Relaxed structures: Nb2AsP

Superlattices of Nb2AsP and Ta2AsP were built with (100) interfaces. Each has n planes of Nb and then n of Ta, and n was varied. Indices refer to the conventional cell of the ordered crystal (Cm). On the tetragonal axes of the simpler crystal in which P and As aren't told apart, (100) is of the type {001}. Each stands free: its atoms and lattice relaxed, so the two kinds of layer share one in-plane lattice. The two pure crystals are given unstrained, in the same structure.

TaNbAsP (Cm), 1 + 1 superlattice, relaxed in PBE (VASP):
{"group": "Cm", "cell": {"a": 12.069, "b": 3.388, "c": 6.848, "beta": 106.35}, "sites": [["As", "2a", 0.1672, 0.5, 0.5849], ["As", "2a", 0.4183, 0.5, 0.4589], ["Nb", "2a", 0.247, 0, 0.3642], ["Nb", "2a", 0.2517, 0, 0.8839], ["P", "2a", 0.1674, 0.5, 0.0821], ["P", "2a", 0.4171, 0.5, 0.9597], ["Ta", "2a", 0.001, 0.5, 0.2385], ["Ta", "2a", 0.4998, 0, 0.7625]]}

Ta2AsP (Cm), relaxed in PBE (VASP):
{"group": "Cm", "cell": {"a": 12.061, "b": 3.392, "c": 6.827, "beta": 106.3}, "sites": [["As", "2a", 0.1672, 0.5, 0.585], ["As", "2a", 0.4182, 0.5, 0.459], ["P", "2a", 0.1673, 0.5, 0.0818], ["P", "2a", 0.417, 0.5, 0.9596], ["Ta", "2a", 0.0009, 0.5, 0.2386], ["Ta", "2a", 0.247, 0, 0.3633], ["Ta", "2a", 0.2522, 0, 0.8849], ["Ta", "2a", 0.4996, 0, 0.7625]]}
